Relaxed structures: LiAg2Br3

In LiAg2Br3, one Ag atom in 8 (site 2 of 3) was replaced by Mg, Ni or Cd. All runs used one cell of 24 atoms, in which the atoms and the lattice relaxed.

LiAg2Br3 (P2/m), relaxed in PBEsol (VASP):
{"group": "P2/m", "cell": {"a": 5.628, "b": 5.629, "c": 8.897, "beta": 108.43}, "sites": [["Ag", "1a", 0, 0, 0], ["Ag", "1e", 0.5, 0.5, 0], ["Ag", "2n", 0.1675, 0.5, 0.3352], ["Br", "1b", 0, 0.5, 0], ["Br", "1d", 0.5, 0, 0], ["Br", "2m", 0.1706, 0, 0.3413], ["Br", "2n", 0.3345, 0.5, 0.6688], ["Li", "2m", 0.3342, 0, 0.6674]]}

Mg substituting for Ag (site 2 of 3) in LiAg2Br3 (P2/m), 1 in 8, relaxed in PBEsol (VASP):
{"group": "C2/m", "cell": {"a": 11.307, "b": 11.249, "c": 8.937, "beta": 108.43}, "sites": [["Ag", "2b", 0, 0.5, 0], ["Ag", "4e", 0.25, 0.25, 0], ["Ag", "4i", 0.1638, 0.5, 0.6542], ["Ag", "4i", 0.1685, 0, 0.6671], ["Br", "4g", 0, 0.2389, 0], ["Br", "4i", 0.0775, 0, 0.3173], ["Br", "4i", 0.0794, 0.5, 0.3175], ["Br", "4i", 0.2407, 0, 0.0061], ["Br", "8j", 0.1634, 0.2488, 0.6525], ["Li", "8j", 0.0845, 0.2523, 0.3385], ["Mg", "2a", 0, 0, 0]]}

Ni substituting for Ag (site 2 of 3) in LiAg2Br3 (P2/m), 1 in 8, spin-polarized, relaxed in PBEsol (VASP):
{"group": "C2/m", "cell": {"a": 11.16, "b": 11.226, "c": 8.81, "beta": 108.55}, "sites": [["Ag", "2b", 0, 0.5, 0], ["Ag", "4e", 0.25, 0.25, 0], ["Ag", "4i", 0.1572, 0, 0.6489], ["Ag", "4i", 0.1623, 0.5, 0.6724], ["Br", "4g", 0, 0.2613, 0], ["Br", "4i", 0.0771, 0, 0.2982], ["Br", "4i", 0.0887, 0.5, 0.3389], ["Br", "4i", 0.2207, 0, 0.9988], ["Br", "8j", 0.1628, 0.2454, 0.6549], ["Li", "8j", 0.0836, 0.2509, 0.329], ["Ni", "2a", 0, 0, 0]]}

Cd substituting for Ag (site 2 of 3) in LiAg2Br3 (P2/m), 1 in 8, relaxed in PBEsol (VASP):
{"group": "C2/m", "cell": {"a": 11.322, "b": 11.337, "c": 8.941, "beta": 108.34}, "sites": [["Ag", "2b", 0, 0.5, 0], ["Ag", "4e", 0.25, 0.25, 0], ["Ag", "4i", 0.166, 0.5, 0.6646], ["Ag", "4i", 0.1674, 0, 0.668], ["Br", "4g", 0, 0.2547, 0], ["Br", "4i", 0.0835, 0.5, 0.335], ["Br", "4i", 0.085, 0, 0.3404], ["Br", "4i", 0.2447, 0.5, 0.0001], ["Br", "8j", 0.1655, 0.2508, 0.6622], ["Cd", "2a", 0, 0, 0], ["Li", "8j", 0.0846, 0.2548, 0.3392]]}
